Orthorhombic Sc2GaTe from first principles

The starting structure is a calculated one from the Alexandria database (agm005757294).

Method
We optimised the atoms and lattice with plane-wave r2SCAN in VASP, keeping the symmetry. For comparison we relaxed it with PBEsol (GPAW) and the machine-learned potential PET-OMat-S.

Computing times, on virtual CPUs of a shared AMD EPYC server
Method | k-points | One run
r2SCAN (VASP) | 9×8×8 | not given
r2SCAN (GPAW) | 9×8×8 | 46 min on 8 CPUs
PBEsol (GPAW) | 9×8×8 | 7.4 min on 8 CPUs
MS0 (VASP) | 9×8×8 | not given
PET-OMat-S | n/a | under 1 s on 1 CPU
One run is the wall time to compute the 8-atom cell from scratch, at fixed geometry with those k-points, plus any analysis of its bands, orbitals and charges, which differs between methods.

The density of states is a broadened average over interpolated bands, and can be 20% or more from the value at the Fermi level itself.

Structure
The crystal is orthorhombic (Cmcm). Its primitive cell in extended XYZ format, in Å:
8
Lattice="0 0 -3.9636 -4.1069 0 0 -2.0535 11.1305 0" pbc="T T T"
Sc -4.107 1.326 -2.973
Sc -2.053 9.805 -0.991
Sc -4.107 7.514 -2.973
Sc -2.053 3.616 -0.991
Ga -4.107 10.275 -2.973
Ga -2.053 0.856 -0.991
Te -4.107 4.273 -2.973
Te -2.053 6.858 -0.991

Stability
At 0 K, PET-OMat-S finds no imaginary vibration in a supercell of 32 atoms.

Properties
Method | Formation energy (eV/atom) | Volume per atom (Å³) | Bulk modulus (GPa) | Density of states at E_F (states/eV per atom)
r2SCAN | −1.036 | 22.65 | n/a | 0.66
PBEsol | −0.947 | 21.71 | n/a | 0.69
PET-OMat-S | −0.904 | 22.73 | 65 | n/a

It has no band gap in r2SCAN, and the states at the Fermi level are mainly Sc d.